Relaxed structures: Sc2V2Ge2N

One point defect at a time was put into Sc2V2Ge2N: Sc vacancy; Ge vacancy; V-on-Ge antisite. The perfect cell has 35 atoms. Its lattice was held, and the atoms relaxed.

Sc2V2Ge2N (I4/mmm), relaxed in r2SCAN:
{"group": "I4/mmm", "cell": {"a": 3.904, "c": 13.984}, "sites": [["Ge", "4e", 0, 0, 0.3666], ["N", "2a", 0, 0, 0], ["Sc", "4e", 0, 0, 0.1638], ["V", "4c", 0, 0.5, 0]]}

A neutral Sc vacancy in Sc2V2Ge2N (I4/mmm), 35-atom cell, relaxed in r2SCAN:
{"group": "I4", "cell": {"a": 8.73, "c": 13.984}, "sites": [["Ge", "2a", 0, 0, 0.1667], ["Ge", "2a", 0, 0, 0.4307], ["Ge", "8c", 0.0984, 0.2927, 0.6671], ["Ge", "8c", 0.1, 0.3004, 0.9337], ["N", "2a", 0, 0, 0.8063], ["N", "8c", 0.1017, 0.301, 0.3021], ["Sc", "2a", 0, 0, 0.9645], ["Sc", "8c", 0.0966, 0.3008, 0.1377], ["Sc", "8c", 0.1, 0.2994, 0.4629], ["V", "4b", 0, 0.5, 0.2997], ["V", "8c", 0.0989, 0.8034, 0.7963], ["V", "8c", 0.0997, 0.8004, 0.2994]]}

A neutral Sc vacancy in Sc2V2Ge2N (I4/mmm), 35-atom cell, relaxed in PBEsol:
{"group": "I4", "cell": {"a": 8.671, "c": 13.847}, "sites": [["Ge", "2a", 0, 0, 0.1672], ["Ge", "2a", 0, 0, 0.4322], ["Ge", "8c", 0.0978, 0.2906, 0.6669], ["Ge", "8c", 0.1, 0.3, 0.9329], ["N", "2a", 0, 0, 0.804], ["N", "8c", 0.101, 0.3007, 0.3013], ["Sc", "2a", 0, 0, 0.9651], ["Sc", "8c", 0.0959, 0.3008, 0.1374], ["Sc", "8c", 0.1, 0.3003, 0.4629], ["V", "4b", 0, 0.5, 0.2998], ["V", "8c", 0.0987, 0.8028, 0.7977], ["V", "8c", 0.1002, 0.8, 0.2998]]}

A neutral Ge vacancy in Sc2V2Ge2N (I4/mmm), 35-atom cell, relaxed in r2SCAN:
{"group": "I4", "cell": {"a": 8.73, "c": 13.984}, "sites": [["Ge", "2a", 0, 0, 0.1739], ["Ge", "8c", 0.0979, 0.2986, 0.6636], ["Ge", "8c", 0.104, 0.3002, 0.9362], ["N", "2a", 0, 0, 0.8029], ["N", "8c", 0.1004, 0.2953, 0.301], ["Sc", "2a", 0, 0, 0.639], ["Sc", "2a", 0, 0, 0.9667], ["Sc", "8c", 0.0999, 0.2984, 0.1366], ["Sc", "8c", 0.1007, 0.3053, 0.4617], ["V", "4b", 0, 0.5, 0.299], ["V", "8c", 0.0779, 0.7907, 0.8005], ["V", "8c", 0.1121, 0.7751, 0.2972]]}

A neutral Ge vacancy in Sc2V2Ge2N (I4/mmm), 35-atom cell, relaxed in PBEsol:
{"group": "I4", "cell": {"a": 8.671, "c": 13.847}, "sites": [["Ge", "2a", 0, 0, 0.1725], ["Ge", "8c", 0.0987, 0.2986, 0.6653], ["Ge", "8c", 0.1041, 0.3003, 0.9345], ["N", "2a", 0, 0, 0.8026], ["N", "8c", 0.0998, 0.2963, 0.3011], ["Sc", "2a", 0, 0, 0.6379], ["Sc", "2a", 0, 0, 0.9662], ["Sc", "8c", 0.1001, 0.2992, 0.1363], ["Sc", "8c", 0.1008, 0.305, 0.4622], ["V", "4b", 0, 0.5, 0.2994], ["V", "8c", 0.0856, 0.794, 0.8003], ["V", "8c", 0.1082, 0.7836, 0.2975]]}

A neutral V-on-Ge antisite in Sc2V2Ge2N (I4/mmm), 35-atom cell, spin-polarized, relaxed in r2SCAN (doubtful):
{"group": "I4", "cell": {"a": 8.73, "c": 13.984}, "sites": [["Ge", "2a", 0, 0, 0.1661], ["Ge", "8c", 0.0999, 0.301, 0.6675], ["Ge", "8c", 0.1023, 0.3003, 0.9331], ["N", "2a", 0, 0, 0.7993], ["N", "8c", 0.1, 0.3005, 0.2992], ["Sc", "2a", 0, 0, 0.6375], ["Sc", "2a", 0, 0, 0.9625], ["Sc", "8c", 0.1009, 0.3037, 0.4635], ["Sc", "8c", 0.1017, 0.3011, 0.1365], ["V", "2a", 0, 0, 0.4302], ["V", "4b", 0, 0.5, 0.3011], ["V", "8c", 0.1002, 0.7995, 0.3006], ["V", "8c", 0.1005, 0.799, 0.8002]]}

A neutral V-on-Ge antisite in Sc2V2Ge2N (I4/mmm), 35-atom cell, spin-polarized, relaxed in PBEsol:
{"group": "I4", "cell": {"a": 8.671, "c": 13.847}, "sites": [["Ge", "2a", 0, 0, 0.175], ["Ge", "8c", 0.1002, 0.2992, 0.6681], ["Ge", "8c", 0.1012, 0.2992, 0.9338], ["N", "2a", 0, 0, 0.7991], ["N", "8c", 0.1012, 0.3011, 0.2993], ["Sc", "2a", 0, 0, 0.6335], ["Sc", "2a", 0, 0, 0.9659], ["Sc", "8c", 0.0995, 0.2991, 0.1373], ["Sc", "8c", 0.0999, 0.3001, 0.4644], ["V", "2a", 0, 0, 0.3989], ["V", "4b", 0, 0.5, 0.3018], ["V", "8c", 0.0899, 0.7975, 0.8008], ["V", "8c", 0.1045, 0.7918, 0.3023]]}
